Orthorhombic MnPd6In from first principles

MnPd6In was derived from MnPd6In (I4mm) by rearranging the Mn and In atoms into a pattern of space group Cmcm.

How was it computed?
PBEsol: plane-wave DFT (Quantum ESPRESSO), gave the structure
MACE-MPA-0: machine-learned potential, relaxed for itself

Computing times, on virtual CPUs of a shared Intel Xeon server
Method | k-points | One run
PBEsol (Quantum ESPRESSO) | 6×6×6 | 10 min on 16 CPUs
MACE-MPA-0 | n/a | under 1 s on 1 CPU
One run is the wall time to compute the 16-atom cell from scratch, at fixed geometry with those k-points, plus any analysis of its bands, orbitals and charges, which differs between methods.

The formation energy's elemental references include antiferromagnetic fcc Mn. The density of states is a broadened average over interpolated bands, and can be 20% or more from the value at the Fermi level itself. The spins were started parallel, and another order may lie lower.

Where are the atoms?
The crystal is orthorhombic (Cmcm). Its primitive cell in fractional coordinates:
a, b, c = 5.571, 5.581, 8.23 Å; α, β, γ = 109.82°, 90°, 90°
Mn 0 0.9995 0.999
Mn 0.5 0.2521 0.5041
In 0.5 0.5009 0.0017
In 0 0.7507 0.5014
Pd 0 0.2504 0.5008
Pd 0.5 0.7496 0.4992
Pd 0.5 0.0012 0.0023
Pd 0 0.5019 0.0039
Pd 0.75 0.3702 0.2515
Pd 0.25 0.8813 0.2515
Pd 0.75 0.8813 0.2515
Pd 0.25 0.3702 0.2515
Pd 0.75 0.6258 0.7515
Pd 0.25 0.1258 0.7515
Pd 0.75 0.1258 0.7515
Pd 0.25 0.6258 0.7515

What is known of its stability?
At 0 K, MACE-MPA-0 finds no imaginary vibration in a supercell of 64 atoms. In PBEsol another ordering, of space group I4mm, lies 8 meV/atom lower.

What does the calculation predict?
Property | PBEsol | MACE-MPA-0
Formation energy (eV/atom) | −0.317 | −0.342
Spin moment per atom (μB) | 0.58 | n/a
Volume per atom (Å³) | 15.05 | 15.99
Bulk modulus (GPa) | n/a | 136
Density of states within 0.4 eV of E_F (states/eV per atom) | 0.80 | n/a

It has no band gap in PBEsol, and the states at the Fermi level are mainly Pd d.